Relaxed structures: ZrNiCuZn

One point defect at a time was put into ZrNiCuZn: Ni vacancy; Cu vacancy. The perfect cell has 32 atoms. Its lattice was held, and the atoms relaxed.

A neutral Ni vacancy in ZrNiCuZn (F-43m), 32-atom cell, relaxed in r2SCAN:
{"group": "F-43m", "cell": {"a": 12.221}, "sites": [["Cu", "4a", 0, 0, 0], ["Cu", "4b", 0, 0, 0.5], ["Cu", "24g", 0.0031, 0.25, 0.25], ["Ni", "4c", 0.25, 0.25, 0.25], ["Ni", "24f", 0, 0, 0.2534], ["Zn", "16e", 0.1229, 0.1229, 0.8771], ["Zn", "16e", 0.1243, 0.1243, 0.3757], ["Zr", "16e", 0.125, 0.125, 0.125], ["Zr", "16e", 0.128, 0.128, 0.628]]}

A neutral Ni vacancy in ZrNiCuZn (F-43m), 32-atom cell, relaxed in PBEsol:
{"group": "F-43m", "cell": {"a": 12.151}, "sites": [["Cu", "4a", 0, 0, 0], ["Cu", "4b", 0, 0, 0.5], ["Cu", "24g", 0.0034, 0.25, 0.25], ["Ni", "4c", 0.25, 0.25, 0.25], ["Ni", "24f", 0, 0, 0.2533], ["Zn", "16e", 0.1232, 0.1232, 0.8768], ["Zn", "16e", 0.1242, 0.1242, 0.3758], ["Zr", "16e", 0.1249, 0.1249, 0.1249], ["Zr", "16e", 0.1285, 0.1285, 0.6285]]}

A neutral Cu vacancy in ZrNiCuZn (F-43m), 32-atom cell, relaxed in r2SCAN:
{"group": "F-43m", "cell": {"a": 12.221}, "sites": [["Cu", "4b", 0, 0, 0.5], ["Cu", "24g", 0.007, 0.25, 0.25], ["Ni", "4c", 0.25, 0.25, 0.25], ["Ni", "4d", 0.25, 0.25, 0.75], ["Ni", "24f", 0, 0, 0.2537], ["Zn", "16e", 0.1271, 0.1271, 0.3729], ["Zn", "16e", 0.1286, 0.1286, 0.8714], ["Zr", "16e", 0.1139, 0.1139, 0.1139], ["Zr", "16e", 0.1256, 0.1256, 0.6256]]}

A neutral Cu vacancy in ZrNiCuZn (F-43m), 32-atom cell, relaxed in PBEsol:
{"group": "F-43m", "cell": {"a": 12.151}, "sites": [["Cu", "4b", 0, 0, 0.5], ["Cu", "24g", 0.0073, 0.25, 0.25], ["Ni", "4c", 0.25, 0.25, 0.25], ["Ni", "4d", 0.25, 0.25, 0.75], ["Ni", "24f", 0, 0, 0.2542], ["Zn", "16e", 0.1271, 0.1271, 0.3729], ["Zn", "16e", 0.1285, 0.1285, 0.8715], ["Zr", "16e", 0.1133, 0.1133, 0.1133], ["Zr", "16e", 0.1257, 0.1257, 0.6257]]}
